Computed properties of Cd2Zn2SSe3 (Pm)

This crystal was modelled from Cd2Hg2SSe3 (Pm; itself made from CdSe by substitution) by replacing Hg by Zn.

The geometry is from PBEsol (VASP, 450 eV cutoff) under symmetry constraints. Values from the machine-learned potential MACE-MPA-0 and PBE (GPAW) follow a separate relaxation.

Computing times, on virtual CPUs of a shared server
Method | k-points | One run
PBEsol (VASP) | 4×6×3 | not given
PBE (GPAW) | 4×6×3 | 2.6 min on 2 CPUs
MACE-MPA-0 | n/a | under 1 s on 1 CPU
One run is the wall time to compute the 8-atom cell from scratch, at fixed geometry with those k-points, plus any analysis of its bands, orbitals and charges, which differs between methods.

The formation energy's elemental references include the S8 molecule.

The crystal is monoclinic, Pm (No. 6), with a = 6.741 Å, b = 4.089 Å, c = 7.081 Å, β = 90.0°. Its sites are S 1a (0.357, 0, 0.169); Se 1b (0.891, 1/2, 0.330), 1a (0.890, 0, 0.837), 1b (0.356, 1/2, 0.664); Cd 1b (0.501, 1/2, 0.324), 1a (0.501, 0, 0.843); Zn 1a (0.013, 0, 0.167), 1b (0.995, 1/2, 0.666).

Property | Method and value
Band gap (eV) | PBEsol gives 0.86, PBE gives 0.86
Formation energy (eV/atom) | PBEsol gives −0.614, MACE-MPA-0 gives −0.675, PBE gives −0.665
Volume per atom (Å³) | PBEsol gives 24.40, MACE-MPA-0 gives 25.94, PBE gives 25.57
Bulk modulus (GPa) | PBEsol gives 60, MACE-MPA-0 gives 49
Harmonic-mean electron mass (m_e) | PBEsol gives 0.087
Harmonic-mean hole mass (m_e) | PBEsol gives 0.24
Shear modulus (GPa) | PBEsol gives 21, MACE-MPA-0 gives 19

In PBEsol the gap is direct; the valence edge is mainly Se p; the conduction edge is mainly Se s, Zn s and Cd s.

At 0 K, PBEsol finds no imaginary vibration at the zone centre.